Ru4CN2O (P2/m)

Ru4CN2O was built from Ti4CN2O (P2/m) by replacing Ti by Ru.

How was it computed?
The geometry is from r2SCAN (our DFT code, 500 eV cutoff) under symmetry constraints. Single-point runs followed with the hybrid HSE06 (our DFT code) and the hybrid HSE12s (our DFT code). Values from PBEsol (our DFT code) follow a separate relaxation.

Computing times, on virtual CPUs of a shared AMD EPYC server
Method | k-points | One run
r2SCAN (our DFT code) | 8×14×8 | 2.5 min on 1 CPU
PBEsol (our DFT code) | 8×14×8 | 1.7 min on 1 CPU
TM (VASP) | 8×14×8 | not given
HSE06 (our DFT code) | 7×11×7 | 79 s on 6 CPUs
HSE12s (our DFT code) | 7×11×7 | 94 s on 6 CPUs
PBEsol+DMFT (w2dynamics) | 10×8×6 | not given
One run is the wall time to compute the 8-atom cell from scratch, at fixed geometry with those k-points, plus any analysis of its bands, orbitals and charges, which differs between methods. DMFT's k-points and times are for primitive cells, which can have fewer atoms, and one run covers its bands and all the iterations of its loop.

The cell's proportions changed by 24% as it relaxed. A machine-learned potential finds that this structure, once disturbed, distorts and gains at least 313 meV per atom. The formation energy's elemental references include diamond-cubic C. HSE06 tends to make a metal's bands too wide and its moments too large, so a GGA is often nearer to measurement. HSE12s tends to make a metal's bands too wide and its moments too large, so a GGA is often nearer to measurement. HSE12s is a refit of the screened hybrid HSE06, with more exact exchange of half the range. The density of states is a broadened average over interpolated bands, and can be 20% or more from the value at the Fermi level itself.

Where are the atoms?
The crystal is monoclinic (P2/m). Its primitive cell in POSCAR format:
Ru4CN2O
1.0
5.6407 0 0.1122
0 3.181 0
-1.8003 0 4.4732
C N O Ru
1 2 1 4
Direct
0 0 0
0.5 0.5 0
0.5 0 0.5
0 0.5 0.5
0.2806 0 0.7838
0.7194 0 0.2162
0.2329 0.5 0.2031
0.7671 0.5 0.7969

What does the calculation predict?
Property | Method and value
Formation energy (eV/atom) | r2SCAN gives 0.513, PBEsol gives 0.521
Volume per atom (Å³) | r2SCAN gives 10.11, PBEsol gives 9.85
Density of states at E_F (states/eV per atom) | r2SCAN gives 0.90, HSE06 gives 0.53, PBEsol gives 0.89, HSE12s gives 0.45
Highest phonon at Γ (cm⁻¹) | PBEsol gives 552

It has no band gap in r2SCAN, and the states at the Fermi level are mainly Ru d. It has none in HSE06 or HSE12s either. The machine-learned potential MACE-MPA-0 has no result, as it relaxes the crystal to another structure. Dynamical mean-field theory (PBEsol+DMFT in w2dynamics; U = 4.8 eV and J = 0.62 eV on Ru d; a static U of 6 eV on N p and 8 eV on O p) describes the paramagnet at 600 K. Such results depend on U and J, and some true Mott insulators stay metals. The paramagnet is a Fermi liquid. It has a mass enhancement of 1.2 and no large unscreened d moment.

What is known of its stability?
At 0 K, PBEsol finds it unstable against strain. In r2SCAN it is unstable against its elements.